Ca2GaSb (Amm2)

The starting structure is that of BaSn (Cmcm), with Ba replaced by Ca and Sn replaced by equal parts of Ga and Sb in one ordered arrangement.

How was it computed?
The geometry is from PBEsol (GPAW, 550 eV cutoff) under symmetry constraints. Values from the machine-learned potential PET-OMAD-S follow a separate relaxation.

Computing times, on virtual CPUs of a shared server
Method | k-points | One run
PBEsol (GPAW) | 8×8×8 | 3.2 min on 4 CPUs
PET-OMAD-S | n/a | under 1 s on 1 CPU
One run is the wall time to compute the 4-atom cell from scratch, at fixed geometry with those k-points, plus any analysis of its bands, orbitals and charges, which differs between methods.

The density of states is a broadened average over interpolated bands, and can be 20% or more from the value at the Fermi level itself. The Fermi velocity is from interpolated bands, which at times puts it 10 to 20% too low.

Where are the atoms?
data_Ca2GaSb
_symmetry_space_group_name_H-M 'Amm2'
_symmetry_Int_Tables_number 38
_cell_length_a 4.19
_cell_length_b 4.576
_cell_length_c 11.276
_cell_angle_alpha 90
_cell_angle_beta 90
_cell_angle_gamma 90
loop_
_atom_site_label
_atom_site_fract_x
_atom_site_fract_y
_atom_site_fract_z
Ca1 0 0 0.8653
Ca2 0.5 0 0.1422
Ga1 0.5 0 0.4133
Sb1 0 0 0.5793

What does the calculation predict?
Formation energy (eV/atom): PBEsol gives −0.725, PET-OMAD-S gives −0.744
Volume per atom (Å³): PBEsol gives 27.03, PET-OMAD-S gives 26.94
Bulk modulus (GPa): PET-OMAD-S gives 41
Density of states at E_F (states/eV per atom): PBEsol gives 0.66
Mean Fermi velocity (10⁵ m/s): PBEsol gives 3.5

It has no band gap in PBEsol, and the states at the Fermi level are mainly Ca d and Ga p.

What is known of its stability?
At 0 K, PET-OMAD-S finds no imaginary vibration in a supercell of 64 atoms.